Relaxed structures: YAlO3

In YAlO3, one Al atom in 8 was replaced by Fe or Se. All runs used one cell of 40 atoms, in which the atoms and the lattice relaxed.

Fe substituting for Al in YAlO3 (Pnma), 1 in 8, spin-polarized, relaxed in HSE06:
{"group": "P-1", "cell": {"a": 7.46, "b": 7.463, "c": 9.026, "alpha": 113.46, "beta": 113.51, "gamma": 92.03}, "sites": [["Al", "1c", 0, 0.5, 0], ["Al", "1d", 0.5, 0, 0], ["Al", "1e", 0.5, 0.5, 0], ["Al", "2i", 0.2498, 0.7508, 0.4997], ["Al", "2i", 0.2502, 0.251, 0.5021], ["Fe", "1a", 0, 0, 0], ["O", "2i", 0.0236, 0.3196, 0.5489], ["O", "2i", 0.0683, 0.0965, 0.2588], ["O", "2i", 0.074, 0.2841, 0.0508], ["O", "2i", 0.1565, 0.6843, 0.2507], ["O", "2i", 0.2283, 0.5254, 0.9548], ["O", "2i", 0.2295, 0.0238, 0.5484], ["O", "2i", 0.2731, 0.4779, 0.4553], ["O", "2i", 0.2818, 0.9764, 0.049], ["O", "2i", 0.3416, 0.8185, 0.749], ["O", "2i", 0.4295, 0.4061, 0.7502], ["O", "2i", 0.4297, 0.2285, 0.9557], ["O", "2i", 0.4769, 0.1823, 0.4547], ["Y", "2i", 0.0899, 0.6453, 0.7488], ["Y", "2i", 0.1048, 0.1623, 0.7501], ["Y", "2i", 0.4006, 0.3415, 0.2524], ["Y", "2i", 0.412, 0.8529, 0.2511]]}

Fe substituting for Al in YAlO3 (Pnma), 1 in 8, spin-polarized, relaxed in PBEsol:
{"group": "P-1", "cell": {"a": 7.457, "b": 7.46, "c": 9.022, "alpha": 113.45, "beta": 113.44, "gamma": 92.14}, "sites": [["Al", "1c", 0, 0.5, 0], ["Al", "1d", 0.5, 0, 0], ["Al", "1e", 0.5, 0.5, 0], ["Al", "2i", 0.2501, 0.7489, 0.4997], ["Al", "2i", 0.2523, 0.2512, 0.503], ["Fe", "1a", 0, 0, 0], ["O", "2i", 0.0226, 0.7275, 0.5462], ["O", "2i", 0.0237, 0.2333, 0.9487], ["O", "2i", 0.0937, 0.5654, 0.2506], ["O", "2i", 0.1811, 0.9768, 0.4544], ["O", "2i", 0.1908, 0.1631, 0.2591], ["O", "2i", 0.2324, 0.9263, 0.9503], ["O", "2i", 0.2738, 0.5718, 0.0459], ["O", "2i", 0.3193, 0.3433, 0.7505], ["O", "2i", 0.3199, 0.5252, 0.5494], ["O", "2i", 0.4084, 0.9313, 0.7491], ["O", "2i", 0.4735, 0.2728, 0.0449], ["O", "2i", 0.4745, 0.7709, 0.4501], ["Y", "2i", 0.148, 0.0877, 0.7481], ["Y", "2i", 0.1614, 0.6017, 0.749], ["Y", "2i", 0.3391, 0.8969, 0.2505], ["Y", "2i", 0.354, 0.412, 0.2496]]}

Fe substituting for Al in YAlO3 (Pnma), 1 in 8, spin-polarized, relaxed in r2SCAN:
{"group": "P-1", "cell": {"a": 7.47, "b": 7.473, "c": 9.047, "alpha": 113.52, "beta": 113.53, "gamma": 91.9}, "sites": [["Al", "1c", 0, 0.5, 0], ["Al", "1d", 0.5, 0, 0], ["Al", "1e", 0.5, 0.5, 0], ["Al", "2i", 0.2496, 0.7508, 0.4997], ["Al", "2i", 0.2504, 0.2514, 0.5026], ["Fe", "1a", 0, 0, 0], ["O", "2i", 0.0235, 0.3185, 0.5483], ["O", "2i", 0.0702, 0.0968, 0.2593], ["O", "2i", 0.0731, 0.2841, 0.05], ["O", "2i", 0.1562, 0.6831, 0.2507], ["O", "2i", 0.2286, 0.5253, 0.9556], ["O", "2i", 0.2301, 0.0235, 0.5478], ["O", "2i", 0.2726, 0.4783, 0.456], ["O", "2i", 0.2818, 0.9767, 0.0483], ["O", "2i", 0.3415, 0.8199, 0.749], ["O", "2i", 0.4285, 0.4062, 0.7503], ["O", "2i", 0.4307, 0.2288, 0.9565], ["O", "2i", 0.4774, 0.1836, 0.4555], ["Y", "2i", 0.0908, 0.6452, 0.7491], ["Y", "2i", 0.1053, 0.1609, 0.7503], ["Y", "2i", 0.3997, 0.3421, 0.2522], ["Y", "2i", 0.4107, 0.8533, 0.2511]]}

Se substituting for Al in YAlO3 (Pnma), 1 in 8, spin-polarized, relaxed in HSE06:
{"group": "P-1", "cell": {"a": 7.502, "b": 7.684, "c": 8.971, "alpha": 113.46, "beta": 112.91, "gamma": 93.56}, "sites": [["Al", "1c", 0, 0.5, 0], ["Al", "1d", 0.5, 0, 0], ["Al", "1e", 0.5, 0.5, 0], ["Al", "2i", 0.2482, 0.2519, 0.5007], ["Al", "2i", 0.2501, 0.7513, 0.5021], ["O", "2i", 0.0225, 0.8237, 0.5487], ["O", "2i", 0.0674, 0.597, 0.2566], ["O", "2i", 0.0986, 0.7419, 0.0502], ["O", "2i", 0.1648, 0.2062, 0.2595], ["O", "2i", 0.2262, 0.5267, 0.5507], ["O", "2i", 0.2338, 0.0209, 0.9448], ["O", "2i", 0.2728, 0.9782, 0.4522], ["O", "2i", 0.2744, 0.4563, 0.0406], ["O", "2i", 0.3427, 0.3222, 0.7489], ["O", "2i", 0.4285, 0.7277, 0.9567], ["O", "2i", 0.4366, 0.9048, 0.7495], ["O", "2i", 0.4769, 0.6793, 0.4524], ["Se", "1a", 0, 0, 0], ["Y", "2i", 0.0833, 0.1547, 0.7488], ["Y", "2i", 0.1018, 0.6571, 0.7523], ["Y", "2i", 0.4087, 0.8347, 0.2543], ["Y", "2i", 0.4253, 0.3578, 0.2528]]}

Se substituting for Al in YAlO3 (Pnma), 1 in 8, spin-polarized, relaxed in PBEsol:
{"group": "P-1", "cell": {"a": 7.513, "b": 7.661, "c": 8.954, "alpha": 113.19, "beta": 112.84, "gamma": 93.81}, "sites": [["Al", "1c", 0, 0.5, 0], ["Al", "1d", 0.5, 0, 0], ["Al", "1e", 0.5, 0.5, 0], ["Al", "2i", 0.2479, 0.2517, 0.5004], ["Al", "2i", 0.2498, 0.7519, 0.5018], ["O", "2i", 0.0233, 0.8248, 0.5493], ["O", "2i", 0.0669, 0.598, 0.2559], ["O", "2i", 0.1007, 0.7428, 0.0477], ["O", "2i", 0.1658, 0.21, 0.2599], ["O", "2i", 0.2254, 0.5267, 0.5507], ["O", "2i", 0.2346, 0.0189, 0.9429], ["O", "2i", 0.2726, 0.9784, 0.4506], ["O", "2i", 0.2736, 0.456, 0.0414], ["O", "2i", 0.342, 0.3215, 0.749], ["O", "2i", 0.4286, 0.7265, 0.956], ["O", "2i", 0.4376, 0.9059, 0.7492], ["O", "2i", 0.4764, 0.6783, 0.4519], ["Se", "1a", 0, 0, 0], ["Y", "2i", 0.083, 0.154, 0.7496], ["Y", "2i", 0.1017, 0.6576, 0.7522], ["Y", "2i", 0.4086, 0.8329, 0.2539], ["Y", "2i", 0.427, 0.3579, 0.2534]]}

Se substituting for Al in YAlO3 (Pnma), 1 in 8, spin-polarized, relaxed in r2SCAN:
{"group": "P-1", "cell": {"a": 7.518, "b": 7.693, "c": 8.99, "alpha": 113.44, "beta": 112.9, "gamma": 93.53}, "sites": [["Al", "1c", 0, 0.5, 0], ["Al", "1d", 0.5, 0, 0], ["Al", "1e", 0.5, 0.5, 0], ["Al", "2i", 0.2482, 0.2521, 0.5011], ["Al", "2i", 0.25, 0.7511, 0.5019], ["O", "2i", 0.0224, 0.8227, 0.548], ["O", "2i", 0.0686, 0.5972, 0.2564], ["O", "2i", 0.0987, 0.7415, 0.0497], ["O", "2i", 0.1655, 0.2069, 0.2606], ["O", "2i", 0.2264, 0.5264, 0.5502], ["O", "2i", 0.2352, 0.0204, 0.9445], ["O", "2i", 0.2724, 0.9787, 0.4527], ["O", "2i", 0.2739, 0.4565, 0.0402], ["O", "2i", 0.3429, 0.3234, 0.7491], ["O", "2i", 0.4294, 0.7278, 0.9574], ["O", "2i", 0.4358, 0.9046, 0.7494], ["O", "2i", 0.477, 0.68, 0.4528], ["Se", "1a", 0, 0, 0], ["Y", "2i", 0.0837, 0.1541, 0.749], ["Y", "2i", 0.1021, 0.6567, 0.7523], ["Y", "2i", 0.4086, 0.8351, 0.2543], ["Y", "2i", 0.4248, 0.3582, 0.2528]]}
